Relaxed structures: HfZrGe2O8

Biaxial strain was applied to HfZrGe2O8 in the (001) plane. Positive strain is tensile. The atoms and the rest of the lattice relaxed, so that the only stress is the imposed one.

HfZrGe2O8 (I-4), -1% biaxial strain in the (001) plane, relaxed in r2SCAN (VASP):
{"group": "I-4", "cell": {"a": 4.814, "c": 10.627}, "sites": [["Ge", "2a", 0, 0, 0], ["Ge", "2d", 0, 0.5, 0.75], ["Hf", "2c", 0, 0.5, 0.25], ["O", "8g", 0.1727, 0.2675, 0.0828], ["O", "8g", 0.1761, 0.7676, 0.6687], ["Zr", "2b", 0, 0, 0.5]]}

HfZrGe2O8 (I-4), -1% biaxial strain in the (001) plane, relaxed in PBEsol (GPAW):
{"group": "I-4", "cell": {"a": 4.823, "c": 10.586}, "sites": [["Ge", "2a", 0, 0, 0], ["Ge", "2d", 0, 0.5, 0.75], ["Hf", "2c", 0, 0.5, 0.25], ["O", "8g", 0.1767, 0.2682, 0.0842], ["O", "8g", 0.1777, 0.7676, 0.6662], ["Zr", "2b", 0, 0, 0.5]]}

HfZrGe2O8 (I-4), -2% biaxial strain in the (001) plane, relaxed in r2SCAN (VASP):
{"group": "I-4", "cell": {"a": 4.765, "c": 10.726}, "sites": [["Ge", "2a", 0, 0, 0], ["Ge", "2d", 0, 0.5, 0.75], ["Hf", "2c", 0, 0.5, 0.25], ["O", "8g", 0.174, 0.2671, 0.083], ["O", "8g", 0.1772, 0.7674, 0.6686], ["Zr", "2b", 0, 0, 0.5]]}

HfZrGe2O8 (I-4), -2% biaxial strain in the (001) plane, relaxed in PBEsol (GPAW):
{"group": "I-4", "cell": {"a": 4.774, "c": 10.682}, "sites": [["Ge", "2a", 0, 0, 0], ["Ge", "2d", 0, 0.5, 0.75], ["Hf", "2c", 0, 0.5, 0.25], ["O", "8g", 0.1778, 0.2679, 0.0843], ["O", "8g", 0.1787, 0.7672, 0.666], ["Zr", "2b", 0, 0, 0.5]]}

HfZrGe2O8 (I-4), -3% biaxial strain in the (001) plane, relaxed in r2SCAN (VASP):
{"group": "I-4", "cell": {"a": 4.717, "c": 10.831}, "sites": [["Ge", "2a", 0, 0, 0], ["Ge", "2d", 0, 0.5, 0.75], ["Hf", "2c", 0, 0.5, 0.25], ["O", "8g", 0.175, 0.2667, 0.0831], ["O", "8g", 0.178, 0.7672, 0.6685], ["Zr", "2b", 0, 0, 0.5]]}

HfZrGe2O8 (I-4), -3% biaxial strain in the (001) plane, relaxed in PBEsol (GPAW):
{"group": "I-4", "cell": {"a": 4.725, "c": 10.785}, "sites": [["Ge", "2a", 0, 0, 0], ["Ge", "2d", 0, 0.5, 0.75], ["Hf", "2c", 0, 0.5, 0.25], ["O", "8g", 0.1787, 0.2677, 0.0845], ["O", "8g", 0.1796, 0.767, 0.6658], ["Zr", "2b", 0, 0, 0.5]]}

HfZrGe2O8 (I-4), -3% biaxial strain in the (001) plane, other dimensions held, relaxed in r2SCAN (VASP):
{"group": "I-4", "cell": {"a": 4.717, "c": 10.534}, "sites": [["Ge", "2a", 0, 0, 0], ["Ge", "2d", 0, 0.5, 0.75], ["Hf", "2c", 0, 0.5, 0.25], ["O", "8g", 0.1743, 0.2661, 0.0848], ["O", "8g", 0.1774, 0.7663, 0.6668], ["Zr", "2b", 0, 0, 0.5]]}

HfZrGe2O8 (I-4), -3% biaxial strain in the (001) plane, other dimensions held, relaxed in PBEsol (GPAW):
{"group": "I-4", "cell": {"a": 4.725, "c": 10.507}, "sites": [["Ge", "2a", 0, 0, 0], ["Ge", "2d", 0, 0.5, 0.75], ["Hf", "2c", 0, 0.5, 0.25], ["O", "8g", 0.179, 0.2665, 0.0861], ["O", "8g", 0.1798, 0.7658, 0.6641], ["Zr", "2b", 0, 0, 0.5]]}
